Relaxed structures: NaAsSe2

In NaAsSe2, every Na atom was replaced by Li or Ag. Each began in the structure of NaAsSe2, and the atoms and the lattice relaxed within its symmetry.

NaAsSe2 (R3m), relaxed in PBEsol (VASP):
{"group": "R3m", "cell": {"a": 3.866, "c": 21.25}, "sites": [["As", "3a", 0, 0, 0.8322], ["Na", "3a", 0, 0, 0], ["Se", "3a", 0, 0, 0.2368], ["Se", "3a", 0, 0, 0.4277]]}

NaAsSe2 (R3m), relaxed in r2SCAN (VASP):
{"group": "R3m", "cell": {"a": 3.892, "c": 21.289}, "sites": [["As", "3a", 0, 0, 0.1678], ["Na", "3a", 0, 0, 0.0001], ["Se", "3a", 0, 0, 0.5728], ["Se", "3a", 0, 0, 0.7627]]}

NaAsSe2 (R3m), relaxed in LDA (GPAW):
{"group": "R3m", "cell": {"a": 3.826, "c": 20.91}, "sites": [["As", "3a", 0, 0, 0.1678], ["Na", "3a", 0, 0, 0], ["Se", "3a", 0, 0, 0.5733], ["Se", "3a", 0, 0, 0.7622]]}

NaAsSe2 (R3m), relaxed in LAK (VASP):
{"group": "R3m", "cell": {"a": 3.946, "c": 21.417}, "sites": [["As", "3a", 0, 0, 0.1678], ["Na", "3a", 0, 0, 0.9999], ["Se", "3a", 0, 0, 0.5734], ["Se", "3a", 0, 0, 0.7622]]}

LiAsSe2 (R3m), unstable to distortion according to a learned potential, relaxed in PBEsol (VASP):
{"group": "R3m", "cell": {"a": 3.782, "c": 19.97}, "sites": [["As", "3a", 0, 0, 0.168], ["Li", "3a", 0, 0, 0.9984], ["Se", "3a", 0, 0, 0.58], ["Se", "3a", 0, 0, 0.7569]]}

LiAsSe2 (R3m), unstable to distortion according to a learned potential, relaxed in r2SCAN (VASP):
{"group": "R3m", "cell": {"a": 3.811, "c": 20.163}, "sites": [["As", "3a", 0, 0, 0.168], ["Li", "3a", 0, 0, 0.9983], ["Se", "3a", 0, 0, 0.5796], ["Se", "3a", 0, 0, 0.7574]]}

LiAsSe2 (R3m), unstable to distortion according to a learned potential, relaxed in LDA (GPAW):
{"group": "R3m", "cell": {"a": 3.747, "c": 19.786}, "sites": [["As", "3a", 0, 0, 0.832], ["Li", "3a", 0, 0, 0.0013], ["Se", "3a", 0, 0, 0.2437], ["Se", "3a", 0, 0, 0.4197]]}

LiAsSe2 (R3m), unstable to distortion according to a learned potential, relaxed in LAK (VASP):
{"group": "R3m", "cell": {"a": 3.893, "c": 20.793}, "sites": [["As", "3a", 0, 0, 0.8299], ["Li", "3a", 0, 0, 0.0159], ["Se", "3a", 0, 0, 0.2348], ["Se", "3a", 0, 0, 0.4161]]}

AgAsSe2 (R3m), unstable to distortion according to a learned potential, relaxed in HSE06 (VASP):
{"group": "R3m", "cell": {"a": 3.826, "c": 20.501}, "sites": [["Ag", "3a", 0, 0, 0.0008], ["As", "3a", 0, 0, 0.8319], ["Se", "3a", 0, 0, 0.2404], ["Se", "3a", 0, 0, 0.4235]]}

AgAsSe2 (R3m), unstable to distortion according to a learned potential, relaxed in PBEsol (VASP):
{"group": "R3m", "cell": {"a": 3.799, "c": 20.09}, "sites": [["Ag", "3a", 0, 0, 0.9995], ["As", "3a", 0, 0, 0.1681], ["Se", "3a", 0, 0, 0.5795], ["Se", "3a", 0, 0, 0.7563]]}

AgAsSe2 (R3m), unstable to distortion according to a learned potential, relaxed in r2SCAN (VASP):
{"group": "R3m", "cell": {"a": 3.835, "c": 20.485}, "sites": [["Ag", "3a", 0, 0, 0.9992], ["As", "3a", 0, 0, 0.1681], ["Se", "3a", 0, 0, 0.5779], ["Se", "3a", 0, 0, 0.758]]}

AgAsSe2 (R3m), unstable to distortion according to a learned potential, relaxed in LDA (GPAW):
{"group": "R3m", "cell": {"a": 3.764, "c": 19.859}, "sites": [["Ag", "3a", 0, 0, 0.0006], ["As", "3a", 0, 0, 0.8319], ["Se", "3a", 0, 0, 0.2445], ["Se", "3a", 0, 0, 0.4198]]}

AgAsSe2 (R3m), unstable to distortion according to a learned potential, relaxed in LAK (VASP):
{"group": "R3m", "cell": {"a": 3.916, "c": 21.045}, "sites": [["Ag", "3a", 0, 0, 0.9997], ["As", "3a", 0, 0, 0.168], ["Se", "3a", 0, 0, 0.5758], ["Se", "3a", 0, 0, 0.7599]]}

AgAsSe2 (R3m), held on the lattice of NaAsSe2, relaxed in HSE06 (VASP):
{"group": "R3m", "cell": {"a": 3.877, "c": 21.336}, "sites": [["Ag", "3a", 0, 0, 0.0017], ["As", "3a", 0, 0, 0.8319], ["Se", "3a", 0, 0, 0.238], ["Se", "3a", 0, 0, 0.4251]]}

AgAsSe2 (R3m), held on the lattice of NaAsSe2, relaxed in PBEsol (VASP):
{"group": "R3m", "cell": {"a": 3.866, "c": 21.251}, "sites": [["Ag", "3a", 0, 0, 0.0003], ["As", "3a", 0, 0, 0.832], ["Se", "3a", 0, 0, 0.2415], ["Se", "3a", 0, 0, 0.4228]]}

AgAsSe2 (R3m), held on the lattice of NaAsSe2, relaxed in r2SCAN (VASP):
{"group": "R3m", "cell": {"a": 3.893, "c": 21.288}, "sites": [["Ag", "3a", 0, 0, 0.9988], ["As", "3a", 0, 0, 0.1681], ["Se", "3a", 0, 0, 0.5764], ["Se", "3a", 0, 0, 0.76]]}

AgAsSe2 (R3m), held on the lattice of NaAsSe2, relaxed in LDA (GPAW):
{"group": "R3m", "cell": {"a": 3.826, "c": 20.912}, "sites": [["Ag", "3a", 0, 0, 0.0002], ["As", "3a", 0, 0, 0.832], ["Se", "3a", 0, 0, 0.2429], ["Se", "3a", 0, 0, 0.4216]]}

AgAsSe2 (R3m), held on the lattice of NaAsSe2, relaxed in LAK (VASP):
{"group": "R3m", "cell": {"a": 3.946, "c": 21.416}, "sites": [["Ag", "3a", 0, 0, 0.9994], ["As", "3a", 0, 0, 0.168], ["Se", "3a", 0, 0, 0.5751], ["Se", "3a", 0, 0, 0.7608]]}
